Relaxed structures: Ga2Al5P2As5

One point defect at a time was put into Ga2Al5P2As5: As-on-P antisite (site 1 of 2); As vacancy (site 1 of 5); P-on-As antisite (site 4 of 5). The perfect cell has 42 atoms. Its lattice was held, and the atoms relaxed.

Ga2Al5P2As5 (Cm), relaxed in PBE (VASP):
{"group": "Cm", "cell": {"a": 6.946, "b": 4.01, "c": 23.028, "beta": 95.77}, "sites": [["Al", "2a", 0.0736, 0.5, 0.7205], ["Al", "2a", 0.2859, 0, 0.8571], ["Al", "2a", 0.3585, 0.5, 0.5751], ["Al", "2a", 0.4281, 0, 0.2843], ["Al", "2a", 0.4979, 0.5, 0.9936], ["As", "2a", 0.0337, 0, 0.1018], ["As", "2a", 0.1796, 0, 0.5385], ["As", "2a", 0.2492, 0.5, 0.2477], ["As", "2a", 0.3946, 0.5, 0.6834], ["As", "2a", 0.464, 0, 0.3925], ["Ga", "2a", 0.1431, 0, 0.43], ["Ga", "2a", 0.2128, 0.5, 0.1392], ["P", "2a", 0.1084, 0.5, 0.8247], ["P", "2a", 0.3205, 0, 0.9614]]}

A neutral As-on-P antisite (site 1 of 2) in Ga2Al5P2As5 (Cm), 42-atom cell, relaxed in PBE (VASP):
42
Lattice="-6.0154 -3.473 0 0 -6.946 0 2.0051 1.1577 22.9109" pbc="T T T"
As -4.016 -6.942 2.355
As -2.004 -3.48 2.355
As 0.007 0.004 2.355
Ga -2.004 -5.79 3.208
Ga -4.008 -2.314 3.208
Ga -0.001 -2.314 3.208
As -2.005 -5.791 5.69
As -4.008 -2.314 5.69
As -0.002 -2.314 5.69
Al -4.01 -4.631 6.52
Al 0 -4.63 6.52
Al -2.005 -1.158 6.527
As -4.009 -4.63 8.997
As 0.001 -4.63 8.997
As -2.004 -1.157 9.002
Ga -4.01 -6.945 9.854
Ga -2.004 -3.473 9.854
Ga 0.002 0.001 9.852
As -4.011 -6.946 12.336
As -2.006 -3.474 12.336
As 0 0 12.332
Al -2.004 -5.789 13.168
Al -4.012 -2.316 13.168
Al -0.001 -2.314 13.168
As -2.002 -5.791 15.644
As -4.015 -2.318 15.644
As -0.001 -2.311 15.644
Al -4.005 -4.634 16.489
Al -0.001 -4.624 16.489
Al -2.012 -1.161 16.489
P -4.004 -4.635 18.872
P -0.001 -4.623 18.872
P -2.014 -1.162 18.873
Al -4.011 -6.947 19.627
Al -2.006 -3.474 19.627
Al -0.001 -0.001 19.572
P -4.011 -6.946 22.021
P -2.005 -3.473 22.021
As 0 0 22.033
Al -2.058 -5.758 22.791
Al 0 -2.376 22.791
Al -3.958 -2.285 22.791

A neutral As vacancy (site 1 of 5) in Ga2Al5P2As5 (Cm), 42-atom cell, spin-polarized, relaxed in PBE (VASP):
41
Lattice="-6.0154 -3.473 0 0 -6.946 0 2.0051 1.1577 22.9109" pbc="T T T"
As -4.003 -6.939 2.312
As -1.993 -3.466 2.296
As 0.01 0.002 2.312
Ga -1.997 -5.781 3.183
Ga -4 -2.312 3.183
Ga 0.005 -2.313 3.197
As -2.017 -5.792 5.692
As -4.019 -2.324 5.692
As -0.015 -2.324 5.712
Al -2.026 -8.104 6.562
Al -4.022 -4.638 6.56
Al -0.011 -4.648 6.562
As -2.061 -8.105 9.069
As -0.029 -4.679 9.069
As -4.032 -4.643 9.065
Ga -2.01 -3.476 9.923
Ga -4.084 -6.946 9.966
Ga -0.037 -0.064 9.966
As -2.026 -3.485 12.425
As -4.136 -6.945 12.487
As -0.062 -0.109 12.487
Al -2.066 -5.816 13.21
Al -4.064 -2.355 13.21
Al -0.113 -2.38 13.594
As -1.984 -5.749 15.664
As -3.966 -2.316 15.664
Al 0.057 -4.386 16.31
Al -1.765 -1.231 16.31
Al -4.127 -4.698 16.439
P 0.042 -4.562 18.741
P -1.925 -1.155 18.741
P -3.99 -4.619 18.826
Al -3.96 -6.938 19.533
Al 0.032 -6.907 19.533
Al -1.954 -3.443 19.543
P -3.973 -6.941 21.947
P 0.023 -6.916 21.947
P -1.981 -3.459 21.954
Al -1.982 -5.773 22.719
Al -3.985 -2.303 22.719
Al 0.03 -2.298 22.696

A neutral P-on-As antisite (site 4 of 5) in Ga2Al5P2As5 (Cm), 42-atom cell, relaxed in PBE (VASP):
42
Lattice="-6.0154 -3.473 0 0 -6.946 0 2.0051 1.1577 22.9109" pbc="T T T"
As -4.018 -6.94 2.356
As -1.995 -3.467 2.356
As 0.001 -0.01 2.356
Ga -2.004 -5.788 3.2
Ga -4.009 -2.315 3.2
Ga 0.001 -2.315 3.258
As -2.005 -5.788 5.682
As -4.01 -2.315 5.682
P 0 -2.315 5.673
Al -4.063 -4.661 6.484
Al 0 -4.569 6.484
Al -1.952 -1.188 6.484
As -4.015 -4.634 8.969
As 0.001 -4.623 8.969
As -1.998 -1.161 8.969
Ga -4.008 -6.946 9.834
Ga 0.001 -6.944 9.834
Ga -2.006 -3.473 9.834
As -4.008 -6.948 12.324
As -0.001 -6.943 12.324
As -2.008 -3.475 12.324
Al -2.006 -5.788 13.169
Al -4.011 -2.316 13.169
Al 0 -2.315 13.163
As 0 -2.316 15.649
As -2.006 -5.789 15.654
As -4.011 -2.316 15.654
Al -4.012 -4.632 16.509
Al -0.001 -4.63 16.507
Al -2.005 -1.159 16.507
P -4.012 -4.631 18.901
P -0.001 -4.631 18.898
P -2.006 -1.158 18.898
Al -4.011 -6.948 19.646
Al -0.002 -6.946 19.646
Al -2.005 -3.473 19.646
P -4.01 -6.95 22.04
P -0.004 -6.944 22.04
P -2.002 -3.471 22.04
Al -2.011 -5.785 22.783
Al -4.01 -2.322 22.783
Al 0.005 -2.312 22.783
